Computed properties of CoCuSn8 (C222)

This crystal was built from CoAuSn8 (C2; itself made from AuSn4 by substitution) by replacing Au by Cu.

How was it computed?
VASP relaxed the cell in PBEsol, with PBE PAW potentials (Co, Cu, Sn_d), a 500 eV cutoff, Gaussian smearing of 0.1 eV. A copy was also relaxed with the machine-learned potential SevenNet-l3i5.

Computing times, on virtual CPUs of a shared server
Method | k-points | One run
PBEsol (VASP) | 6×6×5 | 2.3 min on 4 CPUs
SevenNet-l3i5 | n/a | under 1 s on 1 CPU
One run is the wall time to compute the 10-atom cell from scratch, at fixed geometry with those k-points, plus any analysis of its bands, orbitals and charges, which differs between methods.

The density of states is a broadened average over interpolated bands, and can be 20% or more from the value at the Fermi level itself. The properties listed below are for a state with no moment on Co.

Where are the atoms?
The crystal is orthorhombic (C222). Its primitive cell in POSCAR format:
CoCuSn8
1.0
3.1437 -5.6982 0
3.1437 5.6982 0
0.0001 0 6.2666
Co Sn Cu
1 8 1
Direct
0.508 0.492 0.5
0.5477 0.7836 0.8173
0.2164 0.4523 0.1827
0.0657 0.2952 0.67
0.7048 0.9343 0.33
0.9504 0.6888 0.67
0.3112 0.0496 0.33
0.4684 0.2004 0.8173
0.7996 0.5316 0.1827
0.008 0.992 0

What does the calculation predict?
Formation energy (eV/atom): PBEsol gives −0.075, SevenNet-l3i5 gives −0.038
Volume per atom (Å³): PBEsol gives 22.45, SevenNet-l3i5 gives 23.75
Bulk modulus (GPa): SevenNet-l3i5 gives 53
Density of states at E_F (states/eV per atom): PBEsol gives 0.40
Highest phonon at Γ (cm⁻¹): SevenNet-l3i5 gives 153

It has no band gap in PBEsol, and the states at the Fermi level are mainly Sn p and Co d.

What is known of its stability?
At 0 K, local-orbital PBE in the program SIESTA finds no imaginary vibration at the zone centre.